Relaxed structures: Cd4Se3Te

One point defect at a time was put into Cd4Se3Te: Se vacancy (site 1 of 3); Te vacancy. The perfect cell has 32 atoms. Its lattice was held, and the atoms relaxed.

Cd4Se3Te (P3m1), relaxed in PBE (VASP):
{"group": "P3m1", "cell": {"a": 4.46, "c": 14.575}, "sites": [["Cd", "1a", 0, 0, 0.261], ["Cd", "1a", 0, 0, 0.7463], ["Cd", "1b", "1/3", "2/3", 0.5038], ["Cd", "1b", "1/3", "2/3", 0.988], ["Se", "1a", 0, 0, 0.5615], ["Se", "1b", "1/3", "2/3", 0.3191], ["Se", "1b", "1/3", "2/3", 0.804], ["Te", "1a", 0, 0, 0.0645]]}

A neutral Se vacancy (site 1 of 3) in Cd4Se3Te (P3m1), 32-atom cell, relaxed in PBE (VASP):
31
Lattice="8.9202 0 0 -4.4601 7.7251 0 0 0 14.5747" pbc="T T T"
Cd 0.04 5.171 0.13
Cd 2.297 1.325 0.178
Cd 6.785 1.271 0.263
Cd 4.495 5.238 0.263
Se 2.363 1.363 2.837
Se 0.062 5.184 2.82
Se 6.924 1.256 2.96
Se 4.551 5.366 2.96
Cd 4.597 0.059 3.617
Cd -2.217 3.868 3.563
Cd 2.351 3.949 3.617
Cd 0.291 0.166 4.337
Se 2.149 3.775 6.326
Se -2.196 3.88 6.328
Se -0.115 7.696 6.326
Cd 1.662 0.958 6.739
Cd 6.236 1.474 7.336
Cd 4.396 4.661 7.336
Cd 0.06 5.183 7.272
Se 2.167 1.249 9.625
Se 6.649 1.264 9.932
Se -0.033 5.13 9.949
Se 4.42 5.123 9.932
Cd 0.054 0.03 10.727
Cd 4.333 0.011 10.739
Cd 2.178 3.745 10.739
Cd 6.663 3.845 10.826
Te 0.07 0.038 13.587
Te 4.529 0.042 13.61
Te 2.303 3.898 13.61
Te 6.687 3.859 13.695

A neutral Te vacancy in Cd4Se3Te (P3m1), 32-atom cell, relaxed in PBE (VASP):
{"group": "P3m1", "cell": {"a": 8.92, "c": 14.575}, "sites": [["Cd", "1a", 0, 0, 0.2649], ["Cd", "1a", 0, 0, 0.6902], ["Cd", "1b", "1/3", "2/3", 0.0006], ["Cd", "1b", "1/3", "2/3", 0.4961], ["Cd", "3d", 0.0011, 0.5005, 0.2472], ["Cd", "3d", 0.0083, 0.5041, 0.7521], ["Cd", "3d", 0.2521, 0.1261, 0.009], ["Cd", "3d", 0.3435, 0.1717, 0.4969], ["Se", "1a", 0, 0, 0.4509], ["Se", "1b", "1/3", "2/3", 0.19], ["Se", "1b", "1/3", "2/3", 0.6826], ["Se", "3d", 0.0012, 0.5006, 0.435], ["Se", "3d", 0.3254, 0.1627, 0.1951], ["Se", "3d", 0.3422, 0.1711, 0.6839], ["Te", "3d", 0.5082, 0.0165, 0.9461]]}
